Crystal record: Lu3Ni2Ge2 (Pbcm)

The starting structure is that of Lu3Rh2Ge2 (Pbcm), with Rh replaced by Ni.

Method
VASP relaxed the atoms and the lattice in PBE, with PBE PAW potentials (Ni_pv, Ge_d, Lu_3), a 520 eV cutoff, Gaussian smearing of 0.1 eV and 5×4×2 k-points along the computed cell's own vectors. The spins are collinear and spin–orbit coupling is left out, so no moment has an orbital part. An atom's moment is the part within a sphere round it, so the atoms' moments needn't add up to the cell's.

Computing times, on virtual CPUs of a shared Intel Xeon server
Method | k-points | Work | Runs | Total CPU time
PBE (VASP) | 5×4×2 | 1 cell of 28 atoms, relaxed | 5 | 19 h
A total includes any relaxation, mostly from another method's geometry, and further runs for band edges, spin states, other properties or references, whose cells and meshes can differ.

The PBE formation energy is against the pure elements, each relaxed by the same method, and has no fitted corrections. In a test on known compounds, such values lay typically 0.05 eV per atom from measured enthalpies, and over 0.18 in one case of ten. It doesn't show whether the crystal is stable against other compounds.

Results
Net spin moment of the 28-atom cell: PBE gives 0.00 μB
Formation energy: PBE gives −0.727 eV/atom
Volume: PBE gives 18.52 Å³ per atom

In PBE the state given has no atom with a moment of 0.1 μB or more, and no gap or one of under 0.1 eV. Its spins started with sizes of 1.5 μB on Ni. The crystal was first relaxed from a start with parallel spins, and two other patterns of signs were then tried at that geometry. Both ended with much the same moments as the first. An order that wasn't tried may lie lower. The relaxation kept the symmetry of the atoms and their starting spins. Any distortions of under 0.02 Å were then averaged out.

Structure
The crystal is orthorhombic, Pbcm (No. 57), with a = 5.484 Å, b = 7.610 Å, c = 12.427 Å. These and the sites are of the conventional cell, and the computed one has 28 atoms.

Element | Site | Position | Spin moment in PBE (μB)
Ni | 8e | 0.3819, 0.0418, 0.0894 | 0.00
Ge | 4d | 0.1431, 0.1103, 1/4 | 0.00
Ge | 4c | 0.6693, 1/4, 0 | 0.00
Lu | 4d | 0.6291, 0.2592, 1/4 | 0.00
Lu | 8e | 0.1383, 0.3999, 0.1021 | 0.00